Crystal record: ZnGeS3 (R3c)

This crystal was derived from ZnSnS3 (Cm; itself made from In2Se3 by substitution) by relaxing it anew from a structure of space group R3c, then replacing Sn by Ge.

Method
GPAW relaxed the cell in PBE, with GPAW's PBE PAW data sets, plane waves to 550 eV, Gaussian smearing of 0.02 eV. A copy was also relaxed with the machine-learned potential PET-MAD-S 1.6+D3(BJ) and PBE+D3(BJ) (VASP).

Computing times, on virtual CPUs of a shared server
Method | k-points | One run
PBE (GPAW) | 5×5×5 | 4.8 min on 2 CPUs
PBE+D3(BJ) (VASP) | 5×5×5 | not given
revTPSS (VASP) | 5×5×5 | not given
PET-MAD-S 1.6+D3(BJ) | n/a | under 1 s on 1 CPU
One run is the wall time to compute the 10-atom cell from scratch, at fixed geometry with those k-points, plus any analysis of its bands, orbitals and charges, which differs between methods.

A machine-learned potential finds that this structure, once disturbed, distorts and gains at least 180 meV per atom. The formation energy's elemental references include the S8 molecule.

Structure
The crystal is trigonal (R3c). Its primitive cell in POSCAR format:
ZnGeS3
1.0
3.1083 1.7946 5.6093
-3.1083 1.7946 5.6093
0 -3.5891 5.6093
S Zn Ge
6 2 2
Direct
0.1122 0.3989 0.7983
0.3989 0.7983 0.1122
0.7983 0.1122 0.3989
0.6122 0.2983 0.8989
0.2983 0.8989 0.6122
0.8989 0.6122 0.2983
0.2073 0.2073 0.2073
0.7073 0.7073 0.7073
0.494 0.494 0.494
0.994 0.994 0.994

Zn has 6 S at 2.46 to 2.56 Å; Ge has 6 S at 2.35 to 2.62 Å.

Stability
At 0 K, PET-MAD-S 1.6+D3(BJ) finds almost no stiffness against one strain.

Properties
Method | Formation energy (eV/atom) | Volume per atom (Å³)
PBE | −0.271 | 18.77
PET-MAD-S 1.6+D3(BJ) | −0.463 | 17.96
PBE+D3(BJ) | −0.396 | 18.09

It has no band gap in PBE.